Relaxed structures: Ti2AgCu

In Ti2AgCu, one Ti atom in 16 (next to 2 Ag, 4 Cu and 8 Ti) was replaced by Sc, Zr or Nb. All runs used one cell of 32 atoms, in which the atoms and the lattice relaxed.

Sc substituting for Ti (next to 2 Ag, 4 Cu and 8 Ti) in Ti2AgCu (P4mm), 1 in 16, relaxed in PBEsol:
{"group": "I4mm", "cell": {"a": 8.956, "c": 12.186}, "sites": [["Ag", "2a", 0, 0, 0.0562], ["Ag", "2a", 0, 0, 0.5568], ["Ag", "4b", 0, 0.5, 0.0562], ["Ag", "8c", 0.2493, 0.2493, 0.555], ["Cu", "8d", 0, 0.2503, 0.9343], ["Cu", "8d", 0, 0.2567, 0.4355], ["Sc", "2a", 0, 0, 0.3265], ["Ti", "2a", 0, 0, 0.8234], ["Ti", "4b", 0, 0.5, 0.3218], ["Ti", "8c", 0.2491, 0.2491, 0.8221], ["Ti", "8d", 0, 0.2492, 0.6877], ["Ti", "8d", 0, 0.2531, 0.1858]]}

Zr substituting for Ti (next to 2 Ag, 4 Cu and 8 Ti) in Ti2AgCu (P4mm), 1 in 16, relaxed in PBEsol:
{"group": "I4mm", "cell": {"a": 8.968, "c": 12.184}, "sites": [["Ag", "2a", 0, 0, 0.0556], ["Ag", "2a", 0, 0, 0.5584], ["Ag", "4b", 0, 0.5, 0.056], ["Ag", "8c", 0.2495, 0.2495, 0.5549], ["Cu", "8d", 0, 0.2501, 0.9342], ["Cu", "8d", 0, 0.2568, 0.4364], ["Ti", "2a", 0, 0, 0.8231], ["Ti", "4b", 0, 0.5, 0.3222], ["Ti", "8c", 0.2486, 0.2486, 0.8219], ["Ti", "8d", 0, 0.2498, 0.6877], ["Ti", "8d", 0, 0.2538, 0.1851], ["Zr", "2a", 0, 0, 0.3249]]}

Nb substituting for Ti (next to 2 Ag, 4 Cu and 8 Ti) in Ti2AgCu (P4mm), 1 in 16, relaxed in PBEsol:
{"group": "I4mm", "cell": {"a": 8.945, "c": 12.134}, "sites": [["Ag", "2a", 0, 0, 0.0552], ["Ag", "2a", 0, 0, 0.5564], ["Ag", "4b", 0, 0.5, 0.0553], ["Ag", "8c", 0.2498, 0.2498, 0.0555], ["Cu", "8d", 0, 0.2498, 0.9345], ["Cu", "8d", 0, 0.2511, 0.4349], ["Nb", "2a", 0, 0, 0.3207], ["Ti", "2a", 0, 0, 0.8226], ["Ti", "4b", 0, 0.5, 0.323], ["Ti", "8c", 0.2485, 0.2485, 0.8228], ["Ti", "8d", 0, 0.2501, 0.6874], ["Ti", "8d", 0, 0.2513, 0.187]]}
